Relaxed structures: In2AlGaP2As2

The Ga and In atoms of In2AlGaP2As2 were arranged in different patterns on the sites that they share. All patterns used one cell of 16 atoms with 6 of these sites, and the atoms and the lattice relaxed.

In2AlGaP2As2 (Cmm2), relaxed in HSE06 (VASP):
{"group": "Cmm2", "cell": {"a": 8.131, "b": 8.182, "c": 5.806}, "sites": [["Al", "2a", 0, 0, 0.7584], ["As", "4e", 0, 0.2492, 0.5207], ["Ga", "2b", 0, 0.5, 0.7564], ["In", "4c", 0.25, 0.25, 0.241], ["P", "4d", 0.2498, 0, 0.9797]]}

In2AlGaP2As2 (Cmm2), relaxed in PBEsol (VASP):
{"group": "Cmm2", "cell": {"a": 8.116, "b": 8.168, "c": 5.79}, "sites": [["Al", "2a", 0, 0, 0.7591], ["As", "4e", 0, 0.2495, 0.521], ["Ga", "2b", 0, 0.5, 0.7566], ["In", "4c", 0.25, 0.25, 0.2405], ["P", "4d", 0.2495, 0.5, 0.9794]]}

In2AlGaP2As2 (P1), relaxed in HSE06 (VASP):
16
Lattice="-0.0272 5.7892 5.7812 -0.0187 -5.7889 5.7809 5.8074 -0.0044 -5.7769" pbc="T T T"
Ga 5.739 1.409 -4.268
In 5.733 -1.406 -1.381
Al 2.836 1.391 -1.387
P 4.215 0.063 0
In 2.825 -1.394 1.515
In 5.719 1.408 1.517
As 4.261 -3.013 2.959
P 1.372 0.119 2.954
As 4.145 2.887 2.961
In 5.704 -1.4 4.402
Al 2.813 1.391 4.397
As 1.43 2.829 5.777
As 1.423 -2.952 5.888
P 4.199 0.053 5.899
Ga 2.805 -1.399 7.292
P 1.469 0 8.733

In2AlGaP2As2 (P1), relaxed in PBEsol (VASP):
16
Lattice="-0.0269 5.7758 5.7697 -0.0178 -5.7755 5.7694 5.7909 -0.0047 -5.7648" pbc="T T T"
Ga 5.722 1.404 -4.261
In 5.719 -1.402 -1.377
Al 2.825 1.386 -1.385
P 4.205 0.064 0.002
In 2.818 -1.388 1.514
In 5.703 1.405 1.516
P 1.364 0.12 2.944
As 4.252 -3.008 2.951
As 4.13 2.884 2.954
In 5.688 -1.394 4.394
Al 2.809 1.379 4.389
As 1.428 2.823 5.764
As 1.42 -2.945 5.881
P 4.191 0.051 5.894
Ga 2.798 -1.392 7.276
P 1.466 -0.003 8.711

In2AlGaP2As2 (P1), relaxed in r2SCAN (VASP):
16
Lattice="-0.0279 5.7899 5.7803 -0.0181 -5.7899 5.7803 5.8076 -0.005 -5.7762" pbc="T T T"
Ga 5.736 1.407 -4.266
In 5.735 -1.407 -1.38
Al 2.837 1.39 -1.388
P 4.214 0.066 -0.003
In 2.826 -1.393 1.515
In 5.72 1.408 1.517
As 4.261 -3.017 2.958
P 1.372 0.123 2.953
As 4.142 2.887 2.96
In 5.704 -1.399 4.402
Al 2.812 1.391 4.396
As 1.432 2.829 5.773
As 1.424 -2.957 5.889
P 4.196 0.053 5.901
Ga 2.804 -1.401 7.292
P 1.474 -0.001 8.731

In2AlGaP2As2 (Ima2), relaxed in HSE06 (VASP):
{"group": "Ima2", "cell": {"a": 8.179, "b": 8.185, "c": 11.567}, "sites": [["Al", "4b", 0.25, 0.7496, 0.5057], ["As", "8c", 0.0109, 0.7405, 0.1353], ["Ga", "4a", 0, 0, 0.7642], ["In", "4a", 0, 0, 0.2643], ["In", "4b", 0.25, 0.2492, 0.0075], ["P", "4b", 0.25, 0.5093, 0.3811], ["P", "4b", 0.25, 0.511, 0.8914]]}

In2AlGaP2As2 (Ima2), relaxed in PBEsol (VASP):
{"group": "Ima2", "cell": {"a": 8.154, "b": 8.166, "c": 11.55}, "sites": [["Al", "4b", 0.25, 0.749, 0.7343], ["As", "8c", 0.0111, 0.7401, 0.3647], ["Ga", "4a", 0, 0, 0.9936], ["In", "4a", 0, 0, 0.4935], ["In", "4b", 0.25, 0.249, 0.2365], ["P", "4b", 0.25, 0.5088, 0.6097], ["P", "4b", 0.25, 0.5108, 0.1206]]}

In2AlGaP2As2 (Ima2), relaxed in r2SCAN (VASP):
{"group": "Ima2", "cell": {"a": 8.177, "b": 8.186, "c": 11.569}, "sites": [["Al", "4b", 0.25, 0.7496, 0.5057], ["As", "8c", 0.0112, 0.7401, 0.1354], ["Ga", "4a", 0, 0, 0.7642], ["In", "4a", 0, 0, 0.2643], ["In", "4b", 0.25, 0.2492, 0.0074], ["P", "4b", 0.25, 0.5096, 0.381], ["P", "4b", 0.25, 0.5114, 0.8916]]}
